Relaxed structures: LaMnSi2

One point defect at a time was put into LaMnSi2: Si vacancy (3-fold site); La vacancy; Mn interstitial. The perfect cell has 32 atoms. Its lattice was held, and the atoms relaxed.

A neutral Si vacancy (3-fold site) in LaMnSi2 (Cmcm), 32-atom cell, spin-polarized, relaxed in PBEsol:
31
Lattice="-8.2134 0 0 4.1067 0 -7.9843 2.0534 -8.7586 3.9922" pbc="T T T"
La 0.04 -1.803 -6.971
La 4.068 -1.803 -6.976
Mn -0.034 -4.369 -4.981
Mn 4.141 -4.369 -4.999
Si 2.053 -3.294 -4.99
Si -2.053 -3.139 -4.99
Si -2.053 -0.652 -4.99
Si 4.104 -8.15 -2.989
Si 0.004 -8.11 -2.97
Si -0.004 -5.594 -2.978
Si 4.11 -5.618 -3.007
Mn -2.058 -4.386 -3
La -4.146 -1.803 -3.01
La 0.039 -1.803 -3.004
Mn 2.058 -4.398 -2.936
La -2.083 -6.973 -1.001
La 2.083 -6.973 -0.995
Mn -4.107 -4.36 -0.998
Mn 0 -4.34 -0.998
Si -6.155 -3.12 -0.969
Si -2.059 -3.12 -1.028
Si -6.151 -0.594 -0.975
Si -2.062 -0.594 -1.021
Mn -2.058 -4.398 0.94
Si -4.104 -8.15 0.993
Si -0.004 -8.11 0.974
Si -4.11 -5.618 1.011
Si 0.004 -5.594 0.982
Mn -6.155 -4.386 1.003
La -6.16 -6.951 2.994
La -2.053 -6.923 2.994

A neutral La vacancy in LaMnSi2 (Cmcm), 32-atom cell, spin-polarized, relaxed in PBEsol:
31
Lattice="-8.2134 0 0 4.1067 0 -7.9843 2.0534 -8.7586 3.9922" pbc="T T T"
La 0 -1.809 -6.986
Mn 0.001 -4.352 -4.98
Mn 4.104 -4.382 -5.001
Si -2.083 -3.15 -5.008
Si 2.082 -3.145 -5.003
Si -2.152 -0.659 -5.012
Si 2.147 -0.655 -5.008
Si -0.049 -8.124 -2.994
Si 4.155 -8.124 -2.994
Si 0.004 -5.594 -2.993
Si 4.103 -5.594 -2.996
Mn -2.053 -4.377 -2.994
Mn 2.053 -4.377 -2.994
La -4.107 -1.812 -2.964
La 0.001 -1.812 -3.024
La 2.054 -6.967 -1.006
La -2.054 -6.933 -0.99
Mn -4.108 -4.352 -1.009
Mn 0.002 -4.382 -0.988
Si -2.024 -3.15 -0.981
Si -6.188 -3.145 -0.985
Si -6.253 -0.655 -0.981
Si -1.955 -0.659 -0.976
Si -4.107 -8.127 0.998
Si 0 -8.139 0.998
Si -4.107 -5.566 0.998
Si 0 -5.61 0.998
Mn -6.179 -4.388 0.994
Mn -2.035 -4.388 1.002
La -2.054 -6.967 3.002
La -6.159 -6.933 2.986

A neutral Mn interstitial in LaMnSi2 (Cmcm), 32-atom cell, spin-polarized, relaxed in PBEsol:
{"group": "P-1", "cell": {"a": 8.213, "b": 8.979, "c": 9.842, "alpha": 62.86, "beta": 77.96, "gamma": 62.78}, "sites": [["La", "2i", 0.063, 0.7709, 0.2076], ["La", "2i", 0.1847, 0.7322, 0.7957], ["La", "2i", 0.3152, 0.2683, 0.2022], ["La", "2i", 0.427, 0.2604, 0.7723], ["Mn", "1d", 0.5, 0, 0], ["Mn", "2i", 0.0654, 0.12, 0.5033], ["Mn", "2i", 0.1855, 0.3732, 0.5039], ["Mn", "2i", 0.3122, 0.6196, 0.5044], ["Mn", "2i", 0.436, 0.8823, 0.4969], ["Si", "2i", 0.0529, 0.5641, 0.6368], ["Si", "2i", 0.057, 0.4155, 0.9252], ["Si", "2i", 0.1864, 0.9421, 0.3641], ["Si", "2i", 0.1919, 0.0904, 0.0739], ["Si", "2i", 0.3111, 0.054, 0.6411], ["Si", "2i", 0.3192, 0.9086, 0.9276], ["Si", "2i", 0.4353, 0.4341, 0.366], ["Si", "2i", 0.4356, 0.5836, 0.0757]]}
